Relaxed structures: HfZrSiGeO8

In HfZrSiGeO8, one Zr atom in 4 was replaced by V, Y or Nb. All runs used one cell of 48 atoms, in which the atoms and the lattice relaxed.

V substituting for Zr in HfZrSiGeO8 (I-4), 1 in 4, spin-polarized, relaxed in PBE:
{"group": "I-4", "cell": {"a": 6.822, "c": 21.025}, "sites": [["Ge", "8g", 0.2462, 0.7522, 0.8779], ["Hf", "8g", 0.2487, 0.7499, 0.124], ["O", "8g", 0.0254, 0.1877, 0.0805], ["O", "8g", 0.0258, 0.1982, 0.5836], ["O", "8g", 0.0274, 0.6962, 0.8353], ["O", "8g", 0.0314, 0.6949, 0.336], ["O", "8g", 0.0403, 0.2927, 0.4602], ["O", "8g", 0.0422, 0.2875, 0.9612], ["O", "8g", 0.0437, 0.7921, 0.2099], ["O", "8g", 0.0454, 0.7927, 0.7107], ["Si", "4e", 0, 0, 0.2498], ["Si", "4f", 0, 0.5, 0.5002], ["V", "2a", 0, 0, 0], ["Zr", "2b", 0, 0, 0.5], ["Zr", "2c", 0, 0.5, 0.25], ["Zr", "2d", 0, 0.5, 0.75]]}

Nb substituting for Zr in HfZrSiGeO8 (I-4), 1 in 4, spin-polarized, relaxed in PBE:
{"group": "I-4", "cell": {"a": 6.841, "c": 21.127}, "sites": [["Ge", "8g", 0.2479, 0.7508, 0.8762], ["Hf", "8g", 0.2494, 0.2495, 0.3755], ["Nb", "2a", 0, 0, 0], ["O", "8g", 0.0267, 0.1915, 0.0824], ["O", "8g", 0.0271, 0.1953, 0.5845], ["O", "8g", 0.0271, 0.6962, 0.8347], ["O", "8g", 0.0295, 0.6948, 0.3354], ["O", "8g", 0.0425, 0.293, 0.4609], ["O", "8g", 0.0434, 0.7922, 0.2103], ["O", "8g", 0.0437, 0.2924, 0.9598], ["O", "8g", 0.0443, 0.7927, 0.7107], ["Si", "4e", 0, 0, 0.2498], ["Si", "4f", 0, 0.5, 0.5007], ["Zr", "2b", 0, 0, 0.5], ["Zr", "2c", 0, 0.5, 0.25], ["Zr", "2d", 0, 0.5, 0.75]]}
